NdPdCoGe2 (P4/nmm)

The starting structure is that of LaPdRhGe2 (P4/nmm), with La replaced by Nd, and Rh replaced by Co.

VASP relaxed the atoms and the lattice in PBE, with PBE PAW potentials (Co, Ge_d, Pd, Nd_3), a 520 eV cutoff, Gaussian smearing of 0.1 eV and 6×6×3 k-points along the computed cell's own vectors. The spins are collinear and spin–orbit coupling is left out, so no moment has an orbital part. An atom's moment is the part within a sphere round it, so the atoms' moments needn't add up to the cell's. In a test, a search of spin orders like the one below ended with antiparallel spins for three in four known antiferromagnets, and with parallel ones for seven in eight ferromagnets.

Computing times, on virtual CPUs of a shared server
Method | k-points | Work | Runs | Total CPU time
PBE (VASP) | 6×6×3 | 1 cell of 10 atoms, relaxed | 9 | 3.8 h
A total includes any relaxation, mostly from another method's geometry, and further runs for band edges, spin states, other properties or references, whose cells and meshes can differ.

The 4f electrons of Nd are frozen in the core, as in Nd³⁺, so no computed moment includes theirs. By Hund's rules the free ion has 3.27 μB, from spin and orbit together, and a crystal's field can lower that. The PBE formation energy is against the pure elements, each relaxed by the same method, and has no fitted corrections. In a test on known compounds, such values lay typically 0.05 eV per atom from measured enthalpies, and over 0.18 in one case of ten. It doesn't show whether the crystal is stable against other compounds.

Net spin moment of the 10-atom cell, without the 4f electrons of Nd: PBE gives 0.00 μB
Formation energy: PBE gives −0.661 eV/atom
Volume: PBE gives 18.06 Å³ per atom

In PBE the state given has no atom with a moment of 0.1 μB or more, and no gap or one of under 0.1 eV. Its spins started with sizes of 2.5 μB on Co. The crystal was first relaxed from a start with parallel spins, and two other patterns of signs were then tried at that geometry. The first state is the one given. The nearest other had antiparallel spins that cancel, and lay within 1 meV per atom of Co of it, above or below. So small a difference leaves the true order open. The relaxation kept the symmetry of the atoms and their starting spins. Any distortions of under 0.02 Å were then averaged out.

The crystal is tetragonal (P4/nmm). Its 10-atom cell in fractional coordinates:
a, b, c = 4.141, 4.141, 10.531 Å; α, β, γ = 90°, 90°, 90°
Co 0 0 0
Co 0.5 0.5 0
Ge 0 0 0.5
Ge 0.5 0.5 0.5
Ge 0 0.5 0.8867
Ge 0.5 0 0.1133
Pd 0 0.5 0.6461
Pd 0.5 0 0.3539
Nd 0 0.5 0.2349
Nd 0.5 0 0.7651

Spin moments in μB, without the 4f electrons of Nd, in the same order of atoms:
PBE: 0.00 0.00 0.00 0.00 0.00 0.00 0.00 0.00 0.00 0.00